Relaxed structures from a DFT study of interstitial F in HfO2 (P21/c)

They can include metastable forms and reference structures, such as a clean host or a free molecule. Learned potentials proposed many of the starting structures, and made any amorphous part.

A periodic cell (FHf48O96, charge -1), relaxed in r2SCAN:
145
Lattice="-4.249 10.3634 -5.2171 -4.249 -10.3634 -5.2171 -6.8419 0 10.4537" pbc="T T T"
Hf -7.59 0.225 -8.911
O -8.677 -1.329 -7.711
O -6.897 -4.409 -7.025
O -6.866 0.882 -7.012
Hf -10.23 -0.213 -6.733
Hf -8.013 -2.843 -6.345
Hf -8.036 2.389 -6.289
O -6.209 -1.949 -6.218
O -6.309 3.464 -6.022
O -4.479 -9.106 -5.338
O -4.461 -3.951 -5.335
O -9.598 1.253 -5.346
O -4.487 6.459 -5.348
O -9.071 -1.265 -5.09
F -5.967 -0.184 -4.731
O -7.263 -3.504 -4.474
O -7.362 1.823 -4.355
O -7.282 6.906 -4.428
Hf -5.639 -2.289 -4.169
Hf -5.566 -7.553 -4.13
Hf -10.663 -2.36 -4.117
Hf -5.565 2.806 -4.135
Hf -5.567 7.998 -4.141
Hf -8.45 -4.952 -3.705
Hf -3.36 -4.942 -3.704
Hf -8.395 0.187 -3.655
Hf -3.361 0.229 -3.724
Hf -8.447 5.408 -3.693
Hf -3.338 5.389 -3.708
O -6.747 -6.057 -3.404
O -11.873 -0.88 -3.396
O -6.724 4.336 -3.417
O -7.022 -1.247 -3.053
O -4.913 -9.019 -2.729
O -10.008 -3.844 -2.728
O -4.913 -3.803 -2.744
O -9.989 1.307 -2.728
O -4.924 1.338 -2.729
O -4.911 6.521 -2.74
O -4.435 -6.498 -2.482
O -9.607 -1.336 -2.455
O -4.47 -1.29 -2.508
O -9.531 3.835 -2.482
O -4.435 3.834 -2.501
O -7.695 -4.269 -1.818
O -2.605 -4.297 -1.808
O -12.82 0.89 -1.798
O -7.671 0.896 -1.809
O -2.605 0.878 -1.824
O -7.696 6.067 -1.805
Hf -5.997 -5.38 -1.524
Hf -6.017 -0.272 -1.473
Hf -11.121 -0.218 -1.501
Hf -5.991 4.96 -1.522
Hf -8.876 -2.79 -1.064
Hf -3.787 -2.8 -1.1
Hf -8.882 2.366 -1.08
Hf -3.784 2.361 -1.094
Hf -8.876 7.553 -1.062
O -7.168 -6.881 -0.79
O -12.301 -1.703 -0.767
O -2.076 -1.701 -0.806
O -2.055 3.444 -0.807
O -7.176 3.475 -0.79
O -7.163 8.661 -0.782
O -7.237 -1.645 -0.609
O -10.442 -3.905 -0.112
O -5.346 -3.908 -0.118
O -10.451 1.263 -0.115
O -5.339 1.252 -0.1
O -10.437 6.437 -0.099
O -5.351 6.431 -0.122
O -9.948 -6.427 0.133
O -4.867 -6.415 0.12
O -4.862 -1.263 0.132
O -9.968 3.924 0.132
O -4.856 3.921 0.12
O -9.988 -1.248 0.152
O -8.122 -8.65 0.808
O -13.267 -3.451 0.836
O -8.128 -3.494 0.822
O -13.259 1.725 0.822
O -8.129 1.7 0.805
O -3.024 1.71 0.797
O -8.124 6.897 0.813
Hf -6.404 -7.565 1.093
Hf -6.435 -2.368 1.143
Hf -11.551 -2.349 1.13
Hf -11.544 2.815 1.104
Hf -6.424 2.808 1.096
Hf -9.309 -4.963 1.548
Hf -4.2 0.227 1.535
Hf -9.315 5.404 1.539
Hf -9.329 0.215 1.553
O -7.598 -6.076 1.829
O -2.494 -0.875 1.814
O -12.714 -0.833 1.819
O -12.725 4.309 1.83
O -7.605 4.304 1.825
O -7.623 -0.891 1.885
O -5.762 -3.863 2.516
O -10.887 -3.846 2.507
O -10.879 1.34 2.496
O -5.766 1.337 2.505
O -10.88 6.52 2.507
O -10.408 -1.324 2.744
O -10.402 3.864 2.736
O -5.284 3.853 2.735
O -10.41 9.035 2.748
O -10.404 -6.516 2.752
O -5.284 -1.334 2.751
O -8.561 -4.313 3.426
O -8.553 0.895 3.424
O -3.449 0.885 3.412
O -8.563 6.072 3.426
Hf -11.98 -5.402 3.718
Hf -6.858 -5.404 3.708
Hf -6.858 -0.221 3.725
Hf -11.98 4.971 3.708
Hf -6.839 4.983 3.706
Hf -12.003 -0.21 3.769
Hf -9.716 2.398 4.128
Hf -4.628 2.383 4.145
Hf -9.758 -7.986 4.154
Hf -9.769 -2.799 4.154
Hf -9.754 7.563 4.152
O -8.038 -6.898 4.438
O -8.019 -1.73 4.437
O -8.009 3.494 4.441
O -6.188 1.267 5.118
O -11.208 1.351 5.079
O -10.723 -1.298 5.334
O -10.84 3.957 5.342
O -10.842 -6.448 5.362
O -5.717 -1.252 5.358
O -10.847 9.115 5.353
O -8.985 -3.483 6.035
O -8.964 1.718 6.041
Hf -7.3 -2.368 6.32
Hf -7.281 2.815 6.321
Hf -5.066 0.226 6.756
O -8.476 -0.871 7.042
O -8.455 4.317 7.026
O -6.635 1.338 7.729
Hf -7.734 -0.209 8.919

A periodic cell (FHf24O48, charge -1), relaxed in r2SCAN:
73
Lattice="5.9776 -5.1817 -5.2301 5.9776 5.1817 -5.2301 3.3847 0 10.4407" pbc="T T T"
O 8.427 0.908 -7.037
Hf 10.161 -0.181 -6.761
Hf 7.266 -2.775 -6.342
Hf 7.256 2.416 -6.346
O 8.991 -1.693 -6.052
O 10.8 1.287 -5.376
O 6.181 -1.227 -5.137
O 11.334 -1.238 -5.139
O 6.194 3.952 -5.127
O 8.007 -3.411 -4.453
O 7.994 1.773 -4.42
Hf 9.744 -2.345 -4.167
Hf 9.729 2.839 -4.147
Hf 6.841 -4.918 -3.733
Hf 6.841 0.228 -3.74
Hf 12.022 0.215 -3.706
O 8.556 -0.837 -3.476
O 5.242 -3.826 -2.764
O 10.403 1.336 -2.77
O 5.266 1.35 -2.754
O 5.733 -1.322 -2.53
O 10.814 -1.307 -2.508
O 5.76 3.882 -2.515
O 7.557 -4.259 -1.859
O 7.512 0.766 -1.83
O 2.454 0.902 -1.832
O 12.727 0.919 -1.85
Hf 4.17 -0.191 -1.552
Hf 9.289 -0.192 -1.549
Hf 14.395 -0.229 -1.517
Hf 6.426 2.363 -1.162
Hf 6.381 -2.768 -1.106
O 8.257 3.201 -1.095
O 3.001 -1.696 -0.824
O 8.132 -1.731 -0.844
O 9.96 1.274 -0.154
O 4.813 1.281 -0.149
O 5.305 -1.213 0.078
O 10.423 -1.206 0.105
O 7.144 1.735 0.716
O 12.276 1.731 0.754
O 7.048 -3.301 0.851
Hf 8.795 2.912 1.001
Hf 8.853 -2.34 1.059
Hf 5.958 0.254 1.488
Hf 11.069 0.269 1.492
O 2.592 -0.791 1.756
O 7.711 -0.792 1.758
O 12.778 -0.847 1.835
O 7.442 3.984 2.138
O 9.495 -3.816 2.448
O 9.518 1.416 2.432
O 4.403 1.357 2.458
O 4.896 -1.303 2.688
O 9.992 -1.296 2.704
O 9.973 3.922 2.682
O 6.735 0.943 3.365
Hf 3.281 -0.182 3.71
Hf 8.427 -0.169 3.655
Hf 5.523 -2.772 4.096
Hf 5.572 2.434 4.11
O 7.262 -1.679 4.373
O 7.206 3.576 4.578
O 9.091 -3.89 5.08
O 9.084 1.296 5.059
O 4.073 1.357 5.051
O 4.528 -1.252 5.298
F 2.309 -0.172 5.564
O 6.323 1.726 6.02
Hf 7.99 -2.345 6.271
Hf 7.994 2.853 6.328
Hf 5.096 0.253 6.696
O 6.809 -0.853 7.005

A periodic cell (FHf24O48, charge +1), relaxed in HSE06:
73
Lattice="5.9776 -5.1817 -5.2301 5.9776 5.1817 -5.2301 3.3847 0 10.4407" pbc="T T T"
Hf 10.289 -0.33 -6.664
F 8.349 0.62 -6.682
Hf 7.31 -2.854 -6.259
Hf 7.201 2.416 -6.207
O 9.052 -1.796 -5.972
O 10.82 1.187 -5.301
O 6.198 -1.292 -5.061
O 11.356 -1.321 -5.075
O 6.199 3.877 -5.064
O 8.035 -3.481 -4.355
O 7.99 1.718 -4.359
Hf 9.756 -2.425 -4.082
Hf 9.733 2.759 -4.121
Hf 11.976 0.167 -3.67
Hf 6.849 0.179 -3.647
O 8.588 -0.894 -3.382
O 5.276 -3.912 -2.674
O 5.295 1.304 -2.65
O 10.389 1.3 -2.696
O 5.784 -1.389 -2.461
O 10.892 -1.37 -2.453
O 5.792 3.796 -2.446
O 12.737 0.888 -1.859
O 7.593 -4.367 -1.769
O 7.607 0.81 -1.761
O 2.473 0.797 -1.729
Hf 9.312 -0.266 -1.491
Hf 4.208 -0.249 -1.484
Hf 14.412 -0.223 -1.506
Hf 6.418 -2.851 -1.051
Hf 11.493 2.347 -1.126
Hf 6.46 2.304 -1.025
O 3.035 -1.841 -0.827
O 8.139 -1.773 -0.77
O 8.176 3.399 -0.761
O 4.879 1.205 -0.051
O 10.012 1.22 -0.05
O 5.328 -1.309 0.146
O 10.426 -1.297 0.155
O 12.517 1.268 0.498
O 7.16 -3.515 0.816
O 7.211 1.651 0.853
Hf 8.861 -2.446 1.122
Hf 8.918 2.759 1.137
Hf 11.029 0.072 1.588
Hf 0.893 0.19 1.572
Hf 5.995 0.169 1.568
O 12.033 1.975 1.683
O 2.607 -0.897 1.826
O 7.708 4.252 1.85
O 7.703 -0.939 1.883
O 12.781 -0.909 1.962
O 9.545 -3.882 2.532
O 4.434 1.292 2.548
O 9.568 1.271 2.611
O 4.902 -1.371 2.745
O 10.023 -1.374 2.775
O 10.007 3.827 2.774
O 6.733 0.836 3.472
Hf 3.338 -0.251 3.74
Hf 8.422 -0.268 3.775
Hf 5.562 2.338 4.185
O 7.232 -1.769 4.516
O 7.259 3.467 4.502
O 9.15 -3.959 5.144
O 3.993 1.21 5.15
O 9.059 1.227 5.185
O 4.5 -1.303 5.376
O 6.263 1.737 6.101
Hf 8.032 -2.4 6.371
Hf 7.986 2.771 6.38
Hf 5.144 0.173 6.79
O 6.937 -0.779 7.025

A periodic cell (FHf24O48, net moment 1 μB), relaxed in HSE06:
73
Lattice="5.9776 -5.1817 -5.2301 5.9776 5.1817 -5.2301 3.3847 0 10.4407" pbc="T T T"
Hf 10.288 -0.345 -6.67
F 8.282 0.474 -6.578
Hf 7.287 -2.833 -6.251
Hf 7.285 2.393 -6.309
O 9.078 -1.842 -5.98
O 10.819 1.191 -5.315
O 6.177 -1.311 -5.06
O 11.362 -1.323 -5.086
O 6.222 3.866 -5.085
O 8.046 -3.495 -4.357
O 7.997 1.716 -4.379
Hf 9.756 -2.431 -4.088
Hf 9.724 2.765 -4.113
Hf 6.837 0.159 -3.685
Hf 11.987 0.18 -3.697
O 8.585 -0.906 -3.395
O 5.287 -3.942 -2.672
O 5.306 1.302 -2.67
O 10.393 1.294 -2.704
O 10.895 -1.367 -2.462
O 5.806 3.785 -2.451
O 5.755 -1.399 -2.447
O 12.763 0.929 -1.933
O 7.607 -4.352 -1.781
O 7.613 0.811 -1.784
O 2.464 0.806 -1.731
Hf 9.318 -0.263 -1.5
Hf 4.217 -0.232 -1.489
Hf 14.408 -0.213 -1.495
Hf 6.421 -2.846 -1.064
Hf 11.5 2.325 -1.115
Hf 6.471 2.297 -1.038
O 3.05 -1.788 -0.79
O 8.142 -1.754 -0.772
O 8.171 3.408 -0.761
O 4.891 1.204 -0.058
O 9.994 1.24 -0.061
O 5.34 -1.311 0.163
O 10.438 -1.266 0.151
O 12.531 1.176 0.382
O 7.182 -3.517 0.787
O 7.213 1.642 0.843
Hf 8.883 -2.413 1.124
Hf 8.919 2.764 1.141
Hf 0.89 0.188 1.557
Hf 6.002 0.163 1.577
Hf 11.1 0.17 1.584
O 2.605 -0.901 1.842
O 7.696 4.243 1.843
O 7.687 -0.958 1.899
O 12.803 -0.921 1.963
O 11.96 2.072 2.097
O 9.545 -3.866 2.527
O 4.437 1.29 2.543
O 9.527 1.257 2.589
O 4.895 -1.37 2.756
O 10.024 -1.367 2.767
O 9.973 3.854 2.779
O 6.734 0.837 3.477
Hf 3.341 -0.247 3.746
Hf 8.439 -0.281 3.79
Hf 5.567 2.347 4.184
O 7.205 -1.763 4.531
O 7.258 3.478 4.494
O 9.152 -3.97 5.144
O 4.001 1.225 5.146
O 9.08 1.232 5.156
O 4.496 -1.295 5.39
O 6.276 1.747 6.09
Hf 7.84 -2.483 6.413
Hf 8.02 2.772 6.357
Hf 5.145 0.191 6.791
O 6.938 -0.74 7.017

A periodic cell (FHf24O48, charge -1), relaxed in HSE06:
73
Lattice="5.9776 -5.1817 -5.2301 5.9776 5.1817 -5.2301 3.3847 0 10.4407" pbc="T T T"
O 8.422 0.769 -7.051
Hf 10.187 -0.21 -6.754
Hf 7.316 2.341 -6.362
Hf 7.282 -2.796 -6.311
O 9.027 -1.748 -6.056
O 10.863 1.258 -5.365
O 6.202 -1.241 -5.136
O 11.318 -1.226 -5.11
O 6.252 3.92 -5.118
O 8.052 1.693 -4.5
O 7.953 -3.342 -4.375
Hf 9.757 -2.365 -4.159
Hf 9.695 2.892 -4.205
Hf 6.86 0.225 -3.725
Hf 11.969 0.244 -3.721
O 8.607 -0.833 -3.447
O 8.311 3.931 -3.071
O 5.311 1.333 -2.757
O 10.421 1.39 -2.773
O 5.325 -3.87 -2.75
O 5.796 -1.33 -2.524
O 10.895 -1.316 -2.509
O 5.725 3.856 -2.49
O 7.642 0.92 -1.853
O 7.661 -4.281 -1.847
O 2.483 0.882 -1.818
O 12.716 0.889 -1.813
Hf 9.332 -0.194 -1.557
Hf 4.198 -0.202 -1.492
Hf 14.442 -0.206 -1.53
Hf 6.431 -2.796 -1.113
Hf 6.489 2.421 -1.114
O 3.156 -1.962 -1.032
O 8.17 -1.704 -0.834
O 8.106 3.573 -0.623
O 4.992 1.348 -0.177
O 9.985 1.272 -0.149
O 5.456 -1.283 0.076
O 10.467 -1.252 0.091
F 3.327 -0.176 0.443
O 7.21 -3.485 0.767
O 7.231 1.698 0.799
O 12.279 1.744 0.8
Hf 8.895 -2.371 1.06
Hf 8.894 2.83 1.12
Hf 0.954 0.192 1.548
Hf 5.993 0.231 1.477
Hf 11.124 0.205 1.489
O 7.707 -0.882 1.796
O 12.835 -0.864 1.76
O 7.697 4.305 1.862
O 9.54 -3.848 2.475
O 9.552 1.325 2.479
O 4.43 1.353 2.47
O 4.887 -1.283 2.695
O 10.017 -1.344 2.699
O 10.04 3.855 2.717
O 6.741 0.88 3.39
Hf 3.341 -0.25 3.725
Hf 8.452 -0.214 3.674
Hf 5.562 -2.787 4.112
Hf 5.571 2.38 4.116
O 7.282 -1.715 4.409
O 7.296 3.465 4.413
O 9.103 -3.922 5.088
O 4.017 1.262 5.101
O 9.101 1.257 5.081
O 4.502 -1.255 5.334
O 6.314 1.739 6.011
Hf 8.035 -2.367 6.308
Hf 8.046 2.811 6.295
Hf 5.154 0.231 6.736
O 6.878 -0.827 6.998

A periodic cell (FHf24O48, charge +1), relaxed in DD-RSH-CAM:
73
Lattice="5.9776 -5.1817 -5.2301 5.9776 5.1817 -5.2301 3.3847 0 10.4407" pbc="T T T"
Hf 10.281 -0.329 -6.663
F 8.365 0.644 -6.716
Hf 7.311 -2.853 -6.258
Hf 7.204 2.415 -6.209
O 9.04 -1.78 -5.956
O 10.829 1.189 -5.305
O 6.188 -1.293 -5.057
O 11.341 -1.321 -5.073
O 6.196 3.87 -5.061
O 8.043 -3.497 -4.371
O 7.999 1.702 -4.378
Hf 9.752 -2.428 -4.082
Hf 9.73 2.757 -4.12
Hf 11.979 0.166 -3.668
Hf 6.853 0.178 -3.647
O 8.578 -0.91 -3.364
O 5.284 -3.912 -2.677
O 5.305 1.301 -2.655
O 10.401 1.299 -2.697
O 5.775 -1.387 -2.456
O 10.882 -1.369 -2.449
O 5.778 3.798 -2.44
O 12.744 0.896 -1.871
O 7.602 -4.353 -1.784
O 7.616 0.825 -1.776
O 2.481 0.815 -1.744
Hf 9.308 -0.264 -1.49
Hf 4.205 -0.246 -1.484
Hf 14.409 -0.223 -1.505
Hf 11.5 2.347 -1.122
Hf 6.42 -2.85 -1.05
Hf 6.461 2.306 -1.024
O 3.026 -1.825 -0.811
O 8.129 -1.759 -0.753
O 8.165 3.414 -0.744
O 4.889 1.207 -0.054
O 10.021 1.223 -0.054
O 5.318 -1.311 0.152
O 10.418 -1.297 0.162
O 12.518 1.262 0.496
O 7.169 -3.528 0.802
O 7.218 1.639 0.838
Hf 8.858 -2.447 1.123
Hf 8.915 2.759 1.137
Hf 11.033 0.071 1.582
Hf 0.894 0.188 1.573
Hf 5.999 0.167 1.57
O 12.039 1.967 1.666
O 2.598 -0.911 1.842
O 7.694 -0.953 1.899
O 7.699 4.24 1.866
O 12.776 -0.914 1.967
O 9.551 -3.884 2.528
O 4.444 1.288 2.544
O 9.58 1.267 2.606
O 4.894 -1.372 2.753
O 10.019 -1.367 2.777
O 9.997 3.827 2.777
O 6.743 0.846 3.458
Hf 3.335 -0.25 3.741
Hf 8.422 -0.266 3.773
Hf 5.567 2.339 4.184
O 7.227 -1.762 4.53
O 7.253 3.476 4.514
O 9.156 -3.959 5.141
O 4.002 1.215 5.145
O 9.069 1.229 5.181
O 4.488 -1.303 5.381
O 6.274 1.723 6.085
Hf 8.029 -2.4 6.376
Hf 7.985 2.769 6.378
Hf 5.147 0.173 6.791
O 6.929 -0.791 7.042

A periodic cell (FHf24O48, net moment 1 μB), relaxed in DD-RSH-CAM:
73
Lattice="5.9776 -5.1817 -5.2301 5.9776 5.1817 -5.2301 3.3847 0 10.4407" pbc="T T T"
Hf 10.281 -0.344 -6.669
F 8.286 0.484 -6.597
Hf 7.288 -2.837 -6.25
Hf 7.283 2.394 -6.311
O 9.067 -1.831 -5.967
O 10.828 1.193 -5.318
O 6.172 -1.308 -5.06
O 11.348 -1.322 -5.084
O 6.215 3.861 -5.081
O 8.052 -3.505 -4.37
O 8.005 1.706 -4.396
Hf 9.755 -2.434 -4.088
Hf 9.723 2.766 -4.113
Hf 6.84 0.16 -3.683
Hf 11.99 0.179 -3.693
O 8.577 -0.916 -3.382
O 5.297 -3.944 -2.671
O 5.315 1.301 -2.673
O 10.402 1.292 -2.707
O 10.883 -1.366 -2.458
O 5.747 -1.396 -2.443
O 5.793 3.788 -2.447
O 12.768 0.931 -1.94
O 7.614 -4.341 -1.795
O 7.62 0.824 -1.797
O 2.472 0.817 -1.744
Hf 9.314 -0.259 -1.498
Hf 4.214 -0.23 -1.487
Hf 14.408 -0.214 -1.497
Hf 6.424 -2.843 -1.062
Hf 11.507 2.325 -1.118
Hf 6.472 2.3 -1.036
O 3.042 -1.781 -0.78
O 8.134 -1.743 -0.759
O 8.164 3.42 -0.746
O 4.9 1.206 -0.062
O 10.004 1.245 -0.065
O 5.331 -1.312 0.167
O 10.428 -1.268 0.156
O 12.53 1.184 0.392
O 7.189 -3.529 0.773
O 7.219 1.631 0.829
Hf 8.878 -2.416 1.123
Hf 8.913 2.76 1.142
Hf 0.892 0.185 1.555
Hf 6.005 0.161 1.577
Hf 11.099 0.166 1.578
O 7.68 -0.969 1.912
O 2.597 -0.912 1.855
O 7.687 4.232 1.858
O 12.797 -0.923 1.97
O 11.973 2.061 2.09
O 9.551 -3.869 2.522
O 4.447 1.287 2.539
O 9.54 1.253 2.585
O 4.888 -1.37 2.762
O 10.015 -1.366 2.771
O 9.968 3.851 2.777
O 6.741 0.846 3.464
Hf 3.338 -0.245 3.743
Hf 8.435 -0.278 3.787
Hf 5.571 2.35 4.183
O 7.201 -1.758 4.546
O 7.252 3.487 4.507
O 9.158 -3.972 5.141
O 4.01 1.227 5.141
O 9.089 1.232 5.153
O 4.484 -1.296 5.392
O 6.284 1.735 6.076
Hf 7.848 -2.482 6.42
Hf 8.018 2.771 6.354
Hf 5.146 0.191 6.792
O 6.934 -0.746 7.029

A periodic cell (FHf24O48, charge -1), relaxed in DD-RSH-CAM:
73
Lattice="5.9776 -5.1817 -5.2301 5.9776 5.1817 -5.2301 3.3847 0 10.4407" pbc="T T T"
O 8.43 0.78 -7.064
Hf 10.185 -0.209 -6.756
Hf 7.317 2.339 -6.361
Hf 7.286 -2.793 -6.311
O 9.021 -1.737 -6.044
O 10.873 1.258 -5.369
O 6.192 -1.242 -5.132
O 11.308 -1.227 -5.106
O 6.242 3.919 -5.116
O 8.056 1.688 -4.507
O 7.958 -3.35 -4.387
Hf 9.753 -2.367 -4.16
Hf 9.692 2.891 -4.203
Hf 6.864 0.224 -3.723
Hf 11.974 0.241 -3.723
O 8.6 -0.843 -3.434
O 8.312 3.937 -3.071
O 5.334 -3.869 -2.753
O 5.319 1.33 -2.76
O 10.431 1.388 -2.776
O 5.785 -1.329 -2.519
O 10.885 -1.313 -2.505
O 5.719 3.856 -2.489
O 7.667 -4.272 -1.861
O 7.646 0.928 -1.863
O 2.487 0.889 -1.826
O 12.722 0.899 -1.827
Hf 9.327 -0.192 -1.557
Hf 4.191 -0.203 -1.485
Hf 14.437 -0.204 -1.533
Hf 6.435 -2.793 -1.111
Hf 6.492 2.422 -1.114
O 3.147 -1.957 -1.016
O 8.164 -1.696 -0.821
O 8.101 3.579 -0.619
O 4.998 1.346 -0.178
O 9.997 1.272 -0.154
O 5.448 -1.288 0.081
O 10.458 -1.255 0.095
F 3.333 -0.178 0.445
O 7.216 -3.494 0.755
O 7.237 1.689 0.785
O 12.286 1.734 0.787
Hf 8.891 -2.374 1.06
Hf 8.888 2.827 1.116
Hf 0.956 0.193 1.547
Hf 5.998 0.229 1.477
Hf 11.129 0.202 1.49
O 7.701 -0.891 1.808
O 12.83 -0.874 1.772
O 7.691 4.296 1.872
O 9.551 -3.85 2.472
O 9.561 1.324 2.474
O 4.441 1.354 2.467
O 4.878 -1.278 2.699
O 10.008 -1.342 2.703
O 10.029 3.853 2.718
O 6.748 0.89 3.378
Hf 3.336 -0.247 3.725
Hf 8.449 -0.211 3.673
Hf 5.567 -2.785 4.112
Hf 5.576 2.382 4.117
O 7.275 -1.704 4.42
O 7.29 3.475 4.426
O 9.111 -3.919 5.082
O 4.028 1.263 5.098
O 9.109 1.257 5.079
O 4.493 -1.257 5.336
O 6.32 1.728 6
Hf 8.031 -2.369 6.307
Hf 8.042 2.808 6.295
Hf 5.158 0.228 6.738
O 6.871 -0.837 7.013
